Relaxed structures: In2PSb

In In2PSb, one In atom in 18 (next to 1 P and 3 Sb) was replaced by Zn, Cd or Hg. All runs used one cell of 36 atoms, in which the atoms and the lattice relaxed.

Zn substituting for In (next to 1 P and 3 Sb) in In2PSb (P3m1), 1 in 18, relaxed in PBEsol (VASP):
{"group": "R3m", "cell": {"a": 12.98, "c": 21.699}, "sites": [["In", "3a", 0, 0, 0.3932], ["In", "3a", 0, 0, 0.7261], ["In", "9b", 0.2193, 0.1096, 0.2106], ["In", "9b", 0.2216, 0.1108, 0.8802], ["In", "9b", 0.2217, 0.4434, 0.2101], ["In", "18c", 0.0048, 0.3352, 0.7257], ["P", "3a", 0, 0, 0.1725], ["P", "3a", 0, 0, 0.5101], ["P", "3a", 0, 0, 0.843], ["P", "18c", 0.0003, 0.3326, 0.8433], ["Sb", "9b", 0.2047, 0.1024, 0.0101], ["Sb", "9b", 0.2218, 0.4436, 0.0076], ["Sb", "9b", 0.2219, 0.4438, 0.3402], ["Zn", "3a", 0, 0, 0.0653]]}

Cd substituting for In (next to 1 P and 3 Sb) in In2PSb (P3m1), 1 in 18, relaxed in PBEsol (VASP):
{"group": "R3m", "cell": {"a": 13.018, "c": 21.812}, "sites": [["Cd", "3a", 0, 0, 0.4001], ["In", "3a", 0, 0, 0.0584], ["In", "3a", 0, 0, 0.7263], ["In", "9b", 0.2213, 0.1107, 0.5463], ["In", "9b", 0.2218, 0.4436, 0.5435], ["In", "9b", 0.222, 0.444, 0.8777], ["In", "18c", 0.0045, 0.3346, 0.0592], ["P", "3a", 0, 0, 0.1753], ["P", "3a", 0, 0, 0.5142], ["P", "3a", 0, 0, 0.8432], ["P", "18c", 0.0012, 0.3336, 0.1762], ["Sb", "9b", 0.2139, 0.1069, 0.34], ["Sb", "9b", 0.2213, 0.4426, 0.3424], ["Sb", "9b", 0.2217, 0.4434, 0.6734]]}

Hg substituting for In (next to 1 P and 3 Sb) in In2PSb (P3m1), 1 in 18, relaxed in PBEsol (VASP):
{"group": "R3m", "cell": {"a": 13.023, "c": 21.808}, "sites": [["Hg", "3a", 0, 0, 0.4014], ["In", "3a", 0, 0, 0.0582], ["In", "3a", 0, 0, 0.7263], ["In", "9b", 0.2218, 0.4436, 0.5436], ["In", "9b", 0.222, 0.111, 0.5462], ["In", "9b", 0.2221, 0.4443, 0.8776], ["In", "18c", 0.0044, 0.3347, 0.0591], ["P", "3a", 0, 0, 0.1752], ["P", "3a", 0, 0, 0.5145], ["P", "3a", 0, 0, 0.8432], ["P", "18c", 0.0011, 0.3336, 0.1761], ["Sb", "9b", 0.2136, 0.1068, 0.3401], ["Sb", "9b", 0.2214, 0.4427, 0.3424], ["Sb", "9b", 0.2217, 0.4435, 0.6734]]}

Hg substituting for In (next to 1 P and 3 Sb) in In2PSb (P3m1), 1 in 18, relaxed in LDA (CP2K):
{"group": "R3m", "cell": {"a": 12.925, "c": 21.646}, "sites": [["Hg", "3a", 0, 0, 0.0678], ["In", "3a", 0, 0, 0.3927], ["In", "3a", 0, 0, 0.7247], ["In", "9b", 0.2218, 0.4437, 0.2105], ["In", "9b", 0.222, 0.111, 0.2131], ["In", "9b", 0.2221, 0.4442, 0.5444], ["In", "18c", 0.0043, 0.3348, 0.7256], ["P", "3a", 0, 0, 0.1809], ["P", "3a", 0, 0, 0.5098], ["P", "3a", 0, 0, 0.8419], ["P", "18c", 0.0011, 0.3336, 0.8428], ["Sb", "9b", 0.2141, 0.1071, 0.0068], ["Sb", "9b", 0.2214, 0.4428, 0.009], ["Sb", "9b", 0.2218, 0.4435, 0.3402]]}
